Relaxed structures: La4RhCu3

In La4RhCu3, every Cu atom was replaced by Li, Zn or Ag. Each began in the structure of La4RhCu3, and the atoms and the lattice relaxed within its symmetry.

La4RhCu3 (Pmm2), relaxed in BEEF-vdW (VASP):
{"group": "Pmm2", "cell": {"a": 4.017, "b": 4.629, "c": 10.997}, "sites": [["Cu", "1b", 0, 0.5, 0.5755], ["Cu", "1c", 0.5, 0, 0.2147], ["Cu", "1d", 0.5, 0.5, 0.0777], ["La", "1a", 0, 0, 0.9997], ["La", "1b", 0, 0.5, 0.2885], ["La", "1c", 0.5, 0, 0.5179], ["La", "1d", 0.5, 0.5, 0.7847], ["Rh", "1a", 0, 0, 0.7368]]}

La4RhCu3 (Pmm2), relaxed in r2SCAN (our DFT code):
{"group": "Pmm2", "cell": {"a": 3.997, "b": 4.599, "c": 10.783}, "sites": [["Cu", "1b", 0, 0.5, 0.5794], ["Cu", "1c", 0.5, 0, 0.2087], ["Cu", "1d", 0.5, 0.5, 0.0804], ["La", "1a", 0, 0, 0.9979], ["La", "1b", 0, 0.5, 0.284], ["La", "1c", 0.5, 0, 0.5231], ["La", "1d", 0.5, 0.5, 0.7867], ["Rh", "1a", 0, 0, 0.7353]]}

La4RhCu3 (Pmm2), relaxed in HSE06 (our DFT code):
{"group": "Pmm2", "cell": {"a": 4.018, "b": 4.719, "c": 10.672}, "sites": [["Cu", "1b", 0, 0.5, 0.5807], ["Cu", "1c", 0.5, 0, 0.2095], ["Cu", "1d", 0.5, 0.5, 0.0788], ["La", "1a", 0, 0, 0.9931], ["La", "1b", 0, 0.5, 0.2847], ["La", "1c", 0.5, 0, 0.523], ["La", "1d", 0.5, 0.5, 0.7867], ["Rh", "1a", 0, 0, 0.7391]]}

La4RhCu3 (Pmm2), relaxed in HSEsol (our DFT code):
{"group": "Pmm2", "cell": {"a": 3.973, "b": 4.639, "c": 10.536}, "sites": [["Cu", "1b", 0, 0.5, 0.5822], ["Cu", "1c", 0.5, 0, 0.2081], ["Cu", "1d", 0.5, 0.5, 0.0797], ["La", "1a", 0, 0, 0.9936], ["La", "1b", 0, 0.5, 0.2858], ["La", "1c", 0.5, 0, 0.5207], ["La", "1d", 0.5, 0.5, 0.7874], ["Rh", "1a", 0, 0, 0.7381]]}

La4RhLi3 (Pmm2), unstable to distortion according to a learned potential, relaxed in r2SCAN (our DFT code):
{"group": "Pmm2", "cell": {"a": 3.884, "b": 5.073, "c": 11.773}, "sites": [["La", "1a", 0, 0, 0.9452], ["La", "1b", 0, 0.5, 0.319], ["La", "1c", 0.5, 0, 0.5433], ["La", "1d", 0.5, 0.5, 0.7933], ["Li", "1b", 0, 0.5, 0.5972], ["Li", "1c", 0.5, 0, 0.2087], ["Li", "1d", 0.5, 0.5, 0.0746], ["Rh", "1a", 0, 0, 0.7143]]}

La4RhLi3 (Pmm2), unstable to distortion according to a learned potential, relaxed in HSEsol (our DFT code):
{"group": "Pmm2", "cell": {"a": 3.837, "b": 4.996, "c": 11.737}, "sites": [["La", "1a", 0, 0, 0.9429], ["La", "1b", 0, 0.5, 0.3231], ["La", "1c", 0.5, 0, 0.5425], ["La", "1d", 0.5, 0.5, 0.793], ["Li", "1b", 0, 0.5, 0.598], ["Li", "1c", 0.5, 0, 0.2084], ["Li", "1d", 0.5, 0.5, 0.0749], ["Rh", "1a", 0, 0, 0.7128]]}

La4RhZn3 (Pmm2), relaxed in HSEsol (our DFT code):
{"group": "Pmm2", "cell": {"a": 3.978, "b": 4.673, "c": 11.129}, "sites": [["La", "1a", 0, 0, 0.9785], ["La", "1b", 0, 0.5, 0.2963], ["La", "1c", 0.5, 0, 0.5314], ["La", "1d", 0.5, 0.5, 0.7975], ["Rh", "1a", 0, 0, 0.7103], ["Zn", "1b", 0, 0.5, 0.5898], ["Zn", "1c", 0.5, 0, 0.2116], ["Zn", "1d", 0.5, 0.5, 0.0802]]}

La4RhAg3 (Pmm2), relaxed in BEEF-vdW (VASP):
{"group": "Pmm2", "cell": {"a": 4.038, "b": 4.971, "c": 11.349}, "sites": [["Ag", "1b", 0, 0.5, 0.57], ["Ag", "1c", 0.5, 0, 0.2246], ["Ag", "1d", 0.5, 0.5, 0.0672], ["La", "1a", 0, 0, 0.9837], ["La", "1b", 0, 0.5, 0.2886], ["La", "1c", 0.5, 0, 0.5305], ["La", "1d", 0.5, 0.5, 0.7864], ["Rh", "1a", 0, 0, 0.7446]]}

La4RhAg3 (Pmm2), relaxed in r2SCAN (our DFT code):
{"group": "Pmm2", "cell": {"a": 4.072, "b": 4.898, "c": 11.071}, "sites": [["Ag", "1b", 0, 0.5, 0.5732], ["Ag", "1c", 0.5, 0, 0.2213], ["Ag", "1d", 0.5, 0.5, 0.0688], ["La", "1a", 0, 0, 0.9819], ["La", "1b", 0, 0.5, 0.2848], ["La", "1c", 0.5, 0, 0.5327], ["La", "1d", 0.5, 0.5, 0.787], ["Rh", "1a", 0, 0, 0.746]]}

La4RhAg3 (Pmm2), relaxed in HSE06 (our DFT code):
{"group": "Pmm2", "cell": {"a": 4.047, "b": 4.99, "c": 11.063}, "sites": [["Ag", "1b", 0, 0.5, 0.5751], ["Ag", "1c", 0.5, 0, 0.2191], ["Ag", "1d", 0.5, 0.5, 0.0695], ["La", "1a", 0, 0, 0.9796], ["La", "1b", 0, 0.5, 0.2863], ["La", "1c", 0.5, 0, 0.5319], ["La", "1d", 0.5, 0.5, 0.7867], ["Rh", "1a", 0, 0, 0.7473]]}

La4RhAg3 (Pmm2), relaxed in HSEsol (our DFT code):
{"group": "Pmm2", "cell": {"a": 3.994, "b": 4.915, "c": 10.935}, "sites": [["Ag", "1b", 0, 0.5, 0.576], ["Ag", "1c", 0.5, 0, 0.2182], ["Ag", "1d", 0.5, 0.5, 0.0698], ["La", "1a", 0, 0, 0.9805], ["La", "1b", 0, 0.5, 0.2866], ["La", "1c", 0.5, 0, 0.531], ["La", "1d", 0.5, 0.5, 0.7876], ["Rh", "1a", 0, 0, 0.7459]]}

La4RhLi3 (Pmm2), held on the lattice of La4RhCu3, relaxed in PBEsol (our DFT code):
{"group": "Pmm2", "cell": {"a": 3.949, "b": 4.471, "c": 10.677}, "sites": [["La", "1a", 0, 0, 0.9614], ["La", "1b", 0, 0.5, 0.315], ["La", "1c", 0.5, 0, 0.5205], ["La", "1d", 0.5, 0.5, 0.8023], ["Li", "1b", 0, 0.5, 0.5977], ["Li", "1c", 0.5, 0, 0.2072], ["Li", "1d", 0.5, 0.5, 0.0852], ["Rh", "1a", 0, 0, 0.7062]]}

La4RhLi3 (Pmm2), held on the lattice of La4RhCu3, relaxed in r2SCAN (our DFT code):
{"group": "Pmm2", "cell": {"a": 3.998, "b": 4.599, "c": 10.781}, "sites": [["La", "1a", 0, 0, 0.958], ["La", "1b", 0, 0.5, 0.3155], ["La", "1c", 0.5, 0, 0.5239], ["La", "1d", 0.5, 0.5, 0.803], ["Li", "1b", 0, 0.5, 0.6018], ["Li", "1c", 0.5, 0, 0.2038], ["Li", "1d", 0.5, 0.5, 0.0854], ["Rh", "1a", 0, 0, 0.7041]]}

La4RhLi3 (Pmm2), held on the lattice of La4RhCu3, relaxed in HSEsol (our DFT code):
{"group": "Pmm2", "cell": {"a": 3.972, "b": 4.641, "c": 10.533}, "sites": [["La", "1a", 0, 0, 0.9615], ["La", "1b", 0, 0.5, 0.3092], ["La", "1c", 0.5, 0, 0.5261], ["La", "1d", 0.5, 0.5, 0.8018], ["Li", "1b", 0, 0.5, 0.5994], ["Li", "1c", 0.5, 0, 0.2063], ["Li", "1d", 0.5, 0.5, 0.0842], ["Rh", "1a", 0, 0, 0.7072]]}
